Crystal record: LaRhNi (Imma)

LaRhNi was modelled from LaRuNi (Imma) by replacing Ru by Rh.

How was it computed?
Our DFT code relaxed the cell in r2SCAN, with our DFT code's soft PAW datasets, plane waves to 500 eV, Gaussian smearing of 0.1 eV. A copy was also relaxed with PBEsol (our DFT code).

Computing times, on virtual CPUs of a shared AMD EPYC server
Method | k-points | One run
r2SCAN (our DFT code) | 10×10×10 | 1.7 min on 1 CPU
PBEsol (our DFT code) | 10×10×10 | 60 s on 1 CPU
MGGAC (VASP) | 10×10×10 | not given
One run is the wall time to compute the 6-atom cell from scratch, at fixed geometry with those k-points, plus any analysis of its bands, orbitals and charges, which differs between methods.

The properties listed below are for a state with no moment on Ni. The plasma energy is the unscreened one, from the bands' slopes on the Fermi surface, which was sampled on a fine grid of its own, and not on the k-mesh. It is not the plasmon's energy, which is shifted by transitions between bands. Among metals that have been measured, Drude fits to optical data mostly come within 10% of such values for simple and noble metals. They are up to about 40% lower for transition metals and their compounds, and lower still for strongly correlated ones. The mean over directions is a root mean square. The resistivity is only the part that phonons cause in a perfect, ordered crystal, by the Boltzmann equation with harmonic phonons and no thermal expansion. In tests, half of 74 compounds measured 1.1 to 2 times r2SCAN's value, or 1.2 to 2.1 times PBEsol's, in part from their defects. A quarter measured more, carbides often several times as much, and a few about a third less than was computed. The mean over directions is the inverse of the mean conductivity, and is near a polycrystal's value.

Where are the atoms?
The crystal is orthorhombic (Imma). Its primitive cell in extended XYZ format, in Å:
6
Lattice="-2.7582 2.5488 3.7126 2.7582 -2.5488 3.7126 2.7582 2.5488 -3.7126" pbc="T T T"
Ni 0 2.549 0
Ni 0 0 0
Rh 1.379 -1.274 1.856
Rh 1.379 1.274 -1.856
La 2.758 1.274 0.974
La 0 1.274 2.739

What does the calculation predict?
Property | r2SCAN | PBEsol
Formation energy (eV/atom) | −0.541 | −0.540
Volume per atom (Å³) | 17.40 | 16.89
Resistivity from phonons at 300 K (mean over directions), in μΩ cm | 36.2 | 34.4
Drude plasma energy (mean over directions), in eV | 3.45 | 3.45

It has no band gap in r2SCAN, and the states at the Fermi level are mainly Ni d and Rh d.

What is known of its stability?
At 0 K, r2SCAN finds no imaginary vibration in a supercell of 48 atoms.